Relaxed structures: Zn2HfSnO6

One point defect at a time was put into Zn2HfSnO6: Sn-on-Zn antisite (site 2 of 2); Hf vacancy; Cu interstitial. The perfect cell has 40 atoms. Its lattice was held, and the atoms relaxed.

A neutral Sn-on-Zn antisite (site 2 of 2) in Zn2HfSnO6 (R3), 40-atom cell, relaxed in PBE:
{"group": "R3", "cell": {"a": 10.68, "c": 14.409}, "sites": [["Hf", "3a", 0, 0, 0.4934], ["Hf", "9b", 0.009, 0.506, 0.4976], ["O", "9b", 0.0143, 0.6717, 0.925], ["O", "9b", 0.0146, 0.8427, 0.4195], ["O", "9b", 0.016, 0.1689, 0.9282], ["O", "9b", 0.0204, 0.3452, 0.428], ["O", "9b", 0.1331, 0.4522, 0.9311], ["O", "9b", 0.1536, 0.0073, 0.5926], ["O", "9b", 0.163, 0.675, 0.4241], ["O", "9b", 0.163, 0.1532, 0.0934], ["Sn", "3a", 0, 0, 0.0041], ["Sn", "3a", 0, 0, 0.2347], ["Sn", "9b", 0.1692, 0.83, 0.3351], ["Zn", "3a", 0, 0, 0.7079], ["Zn", "9b", 0.0007, 0.4957, 0.7156], ["Zn", "9b", 0.1634, 0.334, 0.5668]]}

A neutral Cu interstitial in Zn2HfSnO6 (R3), 40-atom cell, relaxed in PBE:
41
Lattice="0 -6.1661 -4.803 -5.34 -3.0831 4.803 -5.34 3.0831 -4.803" pbc="T T T"
Hf -7.922 -4.572 -7.235
Hf -5.313 0.11 -7.069
O -6.293 -1.407 -6.028
O -6.304 -4.694 -5.913
O -3.325 -3.224 -5.77
Zn -5.369 -3.034 -5.2
Sn -5.289 -6.166 -4.768
Sn -7.966 -1.472 -4.731
Sn -2.617 -1.529 -4.678
Zn -7.896 -4.596 -4.294
O -9.957 -4.397 -3.842
O -7.093 -6.351 -3.73
O -1.757 -6.223 -3.685
O -6.948 -2.969 -3.675
O -4.413 -1.769 -3.652
O -4.291 1.667 -3.69
O -4.609 -4.596 -3.594
O -1.603 -2.952 -3.593
O -7.151 0.102 -3.64
Zn -5.22 -0.03 -3.297
Zn -2.673 -4.534 -3.202
Cu -9.347 -5.386 -2.403
Hf -7.929 -7.732 -2.345
Hf -5.401 -3.132 -2.234
O -6.158 -7.838 -1.351
O -3.719 0.084 -1.355
O -3.563 -3.25 -1.268
O -0.812 -1.441 -1.252
O -3.345 -6.141 -1.17
O -6.083 -1.489 -1.236
O -8.935 0.189 -1.195
O -6.299 -4.553 -1.128
O -8.931 -3.205 -1.121
Zn -2.732 -1.533 -0.815
Zn -5.284 -6.168 -0.728
Zn -7.997 -1.503 -0.694
Sn -0.024 0.005 -0.018
O -4.215 -1.455 1.052
O -4.343 -4.713 1.23
O -7.206 -3.019 1.171
Zn -5.282 -3.03 1.493
